Computed properties of NbV3Au3 (P6mm)

This crystal was modelled from Nb4Cu3 (P6/mmm) by replacing Cu by Au, then replacing 75% of the Nb by V in an ordered pattern.

Structure relaxed by r2SCAN in our DFT code. Relaxed separately: the machine-learned potential PET-OMat-S.

Computing times, on virtual CPUs of a shared AMD EPYC server
Method | k-points | One run
r2SCAN (our DFT code) | 9×9×8 | 75 s on 1 CPU
r2SCAN (VASP) | 9×9×8 | not given
PET-OMat-S | n/a | under 1 s on 1 CPU
One run is the wall time to compute the 7-atom cell from scratch, at fixed geometry with those k-points, plus any analysis of its bands, orbitals and charges, which differs between methods.

A machine-learned potential finds that this structure, once disturbed, distorts and gains at least 33 meV per atom. The properties listed below are for a state without spin. A further run found that under PBEsol a magnetic state lies lower, so the missing moment comes from the set-up and isn't that functional's prediction. Bulk NbV3Au3 was computed without spin, since parallel spins gain little or nothing in it. At its relaxed geometry under PBEsol, an antiparallel start keeps its moments and ends about 60 meV per magnetic atom lower, so the moment, gap and stability given are not the ground state's. The density of states is a broadened average over interpolated bands, and can be 20% or more from the value at the Fermi level itself.

{"space_group": "P6mm (No. 183)", "abc_angstrom": [5.228, 5.228, 4.811], "angles": [90, 90, 120], "sites": [["Au", "3c", 0, 0.5, 0.4952], ["V", "2b", 0.3333, 0.6667, 0.0014], ["V", "1a", 0, 0, 0.2287], ["Nb", "1a", 0, 0, 0.7829]]}

At 0 K, r2SCAN finds it unstable, with imaginary vibration at the zone centre (down to 39i cm⁻¹). In r2SCAN it is unstable against its elements, as long as it has no moment.

Method | Formation energy (eV/atom) | Volume per atom (Å³) | Bulk modulus (GPa) | Density of states within 0.4 eV of E_F (states/eV per atom)
r2SCAN | 0.270 | 16.27 | n/a | 1.24
PET-OMat-S | 0.226 | 16.96 | 137 | n/a

It has no band gap in r2SCAN, and the states at the Fermi level are mainly V d.